Sr2CdO2Br2 (C2/m)

This crystal was modelled from Sr2HgO2Br2 (C2/m) by replacing Hg by Cd.

The geometry is from r2SCAN (our DFT code, 500 eV cutoff) under symmetry constraints. Single-point runs followed with the hybrid HSE06 (our DFT code). Values from PBEsol (our DFT code) and the machine-learned potential MACE-MPA-0 follow a separate relaxation.

Computing times, on virtual CPUs of a shared AMD EPYC server
Method | k-points | One run
r2SCAN (our DFT code) | 7×7×4 | 52 s on 1 CPU
PBEsol (our DFT code) | 7×7×4 | 33 s on 1 CPU
r2SCAN-L (VASP) | 7×7×4 | not given
r2SCAN+D3(BJ) (our DFT code) | 7×7×4 | 31 s on 1 CPU
RS-DDH (our DFT code) | 4×4×2 | 52 s on 1 CPU
HSE06 (our DFT code) | 4×4×2 | 48 s on 1 CPU
HSE06+BSE (VASP) | 6×6×4 | not given
MACE-MPA-0 | n/a | under 1 s on 1 CPU
One run is the wall time to compute the 7-atom cell from scratch, at fixed geometry with those k-points, plus any analysis of its bands, orbitals and charges, which differs between methods. One run of RS-DDH (our DFT code) leaves out the run for its permittivity. Semilocal runs correct the energies, forces and stresses of HSE06 (our DFT code) for a coarse k-mesh, and a single run's time leaves them out. The time of a method with +BSE in its name includes its semilocal bands and screening, but not the run whose gap it borrows.

The formation energy's elemental references include the Br2 molecule. The HSE06 k-mesh is coarse, which can put its gap about 0.05 eV off.

The crystal is monoclinic (C2/m). Its primitive cell in extended XYZ format, in Å:
7
Lattice="6.1114 -2.0153 0.1005 6.1114 2.0153 0.1005 -4.3131 0 6.531" pbc="T T T"
O 1.968 0 0.494
O 5.942 0 6.237
Br 2.426 0 4.299
Br 5.483 0 2.433
Sr -0.91 0 5.057
Sr 8.82 0 1.675
Cd 0 0 0

Sr has 3 O at 2.40 to 2.44 Å; Cd has 4 Br at 3.15 and 2 O at 2.03 Å.

Band gap (eV): r2SCAN gives 3.69, HSE06 gives 4.46, PBEsol gives 3.10
Formation energy (eV/atom): r2SCAN gives −2.346, PBEsol gives −2.152, MACE-MPA-0 gives −2.198
Volume per atom (Å³): r2SCAN gives 23.23, PBEsol gives 22.54, MACE-MPA-0 gives 24.11
Mean static permittivity: r2SCAN gives 10.7, PBEsol gives 11.8
Bulk modulus (GPa): PBEsol gives 44, MACE-MPA-0 gives 39
Harmonic-mean electron mass (m_e): r2SCAN gives 0.385, HSE06 gives 0.366, PBEsol gives 0.355
Harmonic-mean hole mass (m_e): HSE06 gives 1.92
Mean electronic permittivity: r2SCAN gives 3.57, PBEsol gives 3.97
Shear modulus (GPa): PBEsol gives 17, MACE-MPA-0 gives 17

In r2SCAN the gap is indirect; the valence edge is mainly O p and Br p. Excitons were added by the Bethe-Salpeter equation (HSE06+BSE, in VASP), on PBEsol bands moved rigidly to the gap of HSE06. The equation's k-mesh and limited bands can put its refractive index 5% off, or 10% near the absorption edge. HSE06's gap is often 1 to 3 eV too narrow in a wide-gap crystal, and about 1 eV in a thin film, which puts the excitons too low by as much, and an index up to 15% too high. In HSE06+BSE, the mean refractive index at 589 nm is 2.10.

At 0 K, r2SCAN finds no imaginary vibration at the zone centre.